Trigonal Al2B3N4P from first principles

The starting structure is that of BN (F-43m), with 1/5 of the N replaced by P and 2/5 of the B replaced by Al in one ordered arrangement.

The geometry is from PBE+D3(BJ) (VASP, 520 eV cutoff) under symmetry constraints. Values from r2SCAN+rVV10 (VASP) follow a separate relaxation.

Computing times, on virtual CPUs of a shared server
Method | k-points | One run
PBE+D3(BJ) (VASP) | 14×14×14 | 3.4 min on 2 CPUs
r2SCAN+rVV10 (VASP) | 14×14×14 | 3 min on 16 CPUs
One run is the wall time to compute the 10-atom cell from scratch, at fixed geometry with those k-points, plus any analysis of its bands, orbitals and charges, which differs between methods.

A machine-learned potential finds that this structure, once disturbed, distorts and gains at least 41 meV per atom. The density of states is a broadened average over interpolated bands, and can be 20% or more from the value at the Fermi level itself. The formation energy's elemental references include orthorhombic P.

Trigonal, R3m (No. 160, hexagonal axes), with a = 2.687 Å, c = 42.442 Å
B 3a (0, 0, 0.0135), 3a (0, 0, 0.3956), 3a (0, 0, 0.7778)
N 3a (0, 0, 0.3592), 3a (0, 0, 0.7412), 3a (0, 0, 0.1230), 3a (0, 0, 0.9775)
Al 3a (0, 0, 0.1686), 3a (0, 0, 0.6248)
P 3a (0, 0, 0.5687)

Property | PBE+D3(BJ) | r2SCAN+rVV10
Formation energy (eV/atom) | −0.767 | n/a
Volume per atom (Å³) | 8.85 | 9.04
Density of states at E_F (states/eV per atom) | 0.06 | 0.06

It has no band gap in PBE+D3(BJ), and the states at the Fermi level are mainly P p and N p.